Relaxed structures: ScInGaN3

Films of ScInGaN3 with (100) faces were cut to different thicknesses. Each has the bulk's composition, and bare surfaces. Indices refer to the conventional cell of the ordered crystal (P21/m). On the hexagonal axes of the simpler crystal in which Ga and In aren't told apart, (100) is of the type {10-10}. The in-plane lattice was held at the bulk's, and all atoms relaxed.

The (100) surface of ScInGaN3 (P21/m), 5.6 Å film, relaxed in PBE (VASP):
12
Lattice="3.2028 0 0 0 7.7177 0 0 0 17.6223" pbc="T T F"
In 2.402 5.192 6.527
N 2.402 1.464 6.809
Sc 0.801 0.3 7.468
N 0.801 4.072 7.687
N 2.402 6.668 8.128
Ga 2.402 2.753 8.155
N 0.801 1.042 9.494
Ga 0.801 4.957 9.468
N 2.402 3.638 9.936
Sc 2.402 7.411 10.154
N 0.801 6.246 10.814
In 0.801 2.518 11.095

The (100) surface of ScInGaN3 (P21/m), 11.1 Å film, relaxed in PBE (VASP):
24
Lattice="3.2028 0 0 0 7.7177 0 0 0 23.1925" pbc="T T F"
In 2.402 5.025 6.583
N 2.402 1.386 6.797
Sc 0.801 0.235 7.416
N 0.801 3.978 7.722
Ga 2.402 2.611 8.299
N 2.402 6.519 8.307
N 0.801 1.267 9.316
Ga 0.801 5.211 9.305
N 2.402 3.902 10.088
Sc 2.402 0.011 10.154
N 0.801 6.436 11.027
In 0.801 2.572 11.109
In 2.402 5.134 12.084
N 2.402 1.271 12.166
Sc 0.801 7.696 13.038
N 0.801 3.805 13.105
Ga 2.402 2.495 13.888
N 2.402 6.44 13.876
N 0.801 1.188 14.886
Ga 0.801 5.096 14.894
N 2.402 3.729 15.47
Sc 2.402 7.472 15.776
N 0.801 6.32 16.395
In 0.801 2.682 16.61

The (100) surface of ScInGaN3 (P21/m), 16.7 Å film, relaxed in PBE (VASP):
36
Lattice="3.2028 0 0 0 7.7177 0 0 0 28.7627" pbc="T T F"
In 2.402 5.003 6.585
N 2.402 1.362 6.764
Sc 0.801 0.202 7.402
N 0.801 3.953 7.733
Ga 2.402 2.579 8.278
N 2.402 6.513 8.298
N 0.801 1.293 9.285
Ga 0.801 5.183 9.32
N 2.402 3.939 10.133
Sc 2.402 0.026 10.153
N 0.801 6.465 11.035
In 0.801 2.583 11.114
N 2.402 1.256 12.125
In 2.402 5.165 12.082
Sc 0.801 0.036 13.006
N 0.801 3.805 13.131
Ga 2.402 2.57 13.929
N 2.402 6.429 13.959
N 0.801 1.274 14.804
Ga 0.801 5.133 14.834
N 2.402 3.898 15.632
Sc 2.402 7.667 15.756
N 0.801 6.447 16.638
In 0.801 2.539 16.681
In 2.402 5.12 17.649
N 2.402 1.238 17.727
N 0.801 3.764 18.63
Sc 0.801 7.677 18.61
Ga 2.402 2.52 19.443
N 2.402 6.41 19.478
N 0.801 1.19 20.465
Ga 0.801 5.124 20.485
N 2.402 3.751 21.029
Sc 2.402 7.501 21.361
N 0.801 6.341 21.999
In 0.801 2.7 22.177
